Crystal record: Sn3PtS7Te (R3m)

The starting structure is that of SnS2 (Fd-3m), with 1/4 of the Sn replaced by Pt and 1/8 of the S replaced by Te in one ordered arrangement.

Method
VASP relaxed the cell in HSE06, with PBE PAW potentials (S, Sn_d, Te_GW, Pt), a 450 eV cutoff, Gaussian smearing of 0.02 eV, 25% exact exchange screened at 0.2 1/Å, and energies, forces and stresses corrected to twice the k-points along each axis by r2SCAN's change. A copy was also relaxed with r2SCAN (VASP).

Computing times, on virtual CPUs of a shared Intel Xeon server
Method | k-points | One run
HSE06 (VASP) | 2×2×2 | 6.4 min on 4 CPUs
r2SCAN (VASP) | 4×4×4 | 4.8 min on 1 CPU
SCAN (VASP) | 4×4×4 | 6.6 min on 1 CPU
HLE17 (VASP) | 4×4×4 | 5.8 min on 1 CPU
LC-ωPBE (VASP) | 2×2×2 | 2.9 min on 6 CPUs
One run is the wall time to compute the 12-atom cell from scratch, at fixed geometry with those k-points, plus any analysis of its bands, orbitals and charges, which differs between methods. Semilocal runs correct the energies, forces and stresses of HSE06 (VASP) for a coarse k-mesh, and a single run's time leaves them out.

Spin-orbit coupling is left out of the properties listed below, though the crystal holds Pt and Te. The formation energy's elemental references include the S8 molecule. The HSE06 k-mesh is coarse, which can put its gap about 0.05 eV off.

Properties
Band gap (eV): HSE06 gives 1.09, r2SCAN gives 0.60
Formation energy (eV/atom): HSE06 gives −0.362, r2SCAN gives −0.423
Volume per atom (Å³): HSE06 gives 24.22, r2SCAN gives 24.43

In HSE06 the gap is direct; the valence edge is mainly Te p and S p; the conduction edge is mainly Sn s and S p. LC-ωPBE typically makes a semiconductor's gap 4.5 eV too wide. The hybrid LC-ωPBE in the program VASP disagrees on the band gap, giving 5.53 eV. PBEsol in the program VASP disagrees on the band gap, giving 0.31 eV.

Stability
At 0 K, PBEsol in the program VASP finds no imaginary vibration at the zone centre.

Structure
{"space_group": "R3m (No. 160, hexagonal axes)", "abc_angstrom": [7.568, 7.568, 17.574], "angles": [90, 90, 120], "sites": [["S", "9b", 0.0364, 0.5182, 0.1232], ["S", "3a", 0, 0, 0.6254], ["S", "9b", 0.2942, 0.1471, 0.2972], ["Sn", "9b", 0.1689, 0.3377, 0.2098], ["Te", "3a", 0, 0, 0.1068], ["Pt", "3a", 0, 0, 0.377]]}